Relaxed structures: CuMnO2

Biaxial strain was applied to CuMnO2 in the (001) plane. Positive strain is tensile. The atoms and the rest of the lattice relaxed, so that the only stress is the imposed one.

CuMnO2 (P-1), -2% biaxial strain in the (001) plane, spin-polarized, relaxed in r2SCAN (VASP):
{"group": "P-1", "cell": {"a": 2.821, "b": 3.067, "c": 5.94, "alpha": 101.82, "beta": 90.33, "gamma": 117.02}, "sites": [["Cu", "1f", 0.5, 0, 0.5], ["Mn", "1a", 0, 0, 0], ["O", "2i", 0.4068, 0.8131, 0.1825]]}

CuMnO2 (P-1), -2% biaxial strain in the (001) plane, spin-polarized, relaxed in PBEsol (VASP):
{"group": "P-1", "cell": {"a": 2.788, "b": 3.022, "c": 5.932, "alpha": 101.86, "beta": 90.34, "gamma": 116.82}, "sites": [["Cu", "1f", 0.5, 0, 0.5], ["Mn", "1a", 0, 0, 0], ["O", "2i", 0.4069, 0.8135, 0.1832]]}

CuMnO2 (P-1), -1% biaxial strain in the (001) plane, spin-polarized, relaxed in r2SCAN (VASP):
{"group": "P-1", "cell": {"a": 2.849, "b": 3.099, "c": 5.912, "alpha": 101.94, "beta": 90.34, "gamma": 117.02}, "sites": [["Cu", "1f", 0.5, 0, 0.5], ["Mn", "1a", 0, 0, 0], ["O", "2i", 0.4065, 0.8126, 0.1811]]}

CuMnO2 (P-1), -1% biaxial strain in the (001) plane, spin-polarized, relaxed in PBEsol (VASP):
{"group": "P-1", "cell": {"a": 2.817, "b": 3.053, "c": 5.901, "alpha": 101.94, "beta": 90.38, "gamma": 116.82}, "sites": [["Cu", "1f", 0.5, 0, 0.5], ["Mn", "1a", 0, 0, 0], ["O", "2i", 0.4066, 0.8129, 0.1818]]}

CuMnO2 (P-1), +1% biaxial strain in the (001) plane, spin-polarized, relaxed in r2SCAN (VASP):
{"group": "P-1", "cell": {"a": 2.907, "b": 3.161, "c": 5.863, "alpha": 102.33, "beta": 90.29, "gamma": 117.02}, "sites": [["Cu", "1f", 0.5, 0, 0.5], ["Mn", "1a", 0, 0, 0], ["O", "2i", 0.4062, 0.8129, 0.1785]]}

CuMnO2 (P-1), +1% biaxial strain in the (001) plane, spin-polarized, relaxed in PBEsol (VASP):
{"group": "P-1", "cell": {"a": 2.874, "b": 3.115, "c": 5.838, "alpha": 102.02, "beta": 90.47, "gamma": 116.82}, "sites": [["Cu", "1f", 0.5, 0, 0.5], ["Mn", "1a", 0, 0, 0], ["O", "2i", 0.4059, 0.8114, 0.179]]}

CuMnO2 (P-1), +2% biaxial strain in the (001) plane, spin-polarized, relaxed in r2SCAN (VASP):
{"group": "P-1", "cell": {"a": 2.936, "b": 3.193, "c": 5.836, "alpha": 102.4, "beta": 90.37, "gamma": 117.02}, "sites": [["Cu", "1f", 0.5, 0, 0.5], ["Mn", "1a", 0, 0, 0], ["O", "2i", 0.4063, 0.8124, 0.1772]]}

CuMnO2 (P-1), +2% biaxial strain in the (001) plane, spin-polarized, relaxed in PBEsol (VASP):
{"group": "P-1", "cell": {"a": 2.902, "b": 3.146, "c": 5.811, "alpha": 102.2, "beta": 90.43, "gamma": 116.82}, "sites": [["Cu", "1f", 0.5, 0, 0.5], ["Mn", "1a", 0, 0, 0], ["O", "2i", 0.4058, 0.8119, 0.1777]]}

CuMnO2 (P-1), +2% biaxial strain in the (001) plane, other dimensions held, spin-polarized, relaxed in r2SCAN (VASP):
{"group": "P-1", "cell": {"a": 2.936, "b": 3.193, "c": 5.894, "alpha": 102.37, "beta": 90.33, "gamma": 117.02}, "sites": [["Cu", "1f", 0.5, 0, 0.5], ["Mn", "1a", 0, 0, 0], ["O", "2i", 0.409, 0.8179, 0.1783]]}

CuMnO2 (P-1), +2% biaxial strain in the (001) plane, other dimensions held, spin-polarized, relaxed in PBEsol (VASP):
{"group": "P-1", "cell": {"a": 2.902, "b": 3.146, "c": 5.875, "alpha": 102.15, "beta": 90.45, "gamma": 116.82}, "sites": [["Cu", "1f", 0.5, 0, 0.5], ["Mn", "1a", 0, 0, 0], ["O", "2i", 0.4097, 0.8188, 0.1789]]}
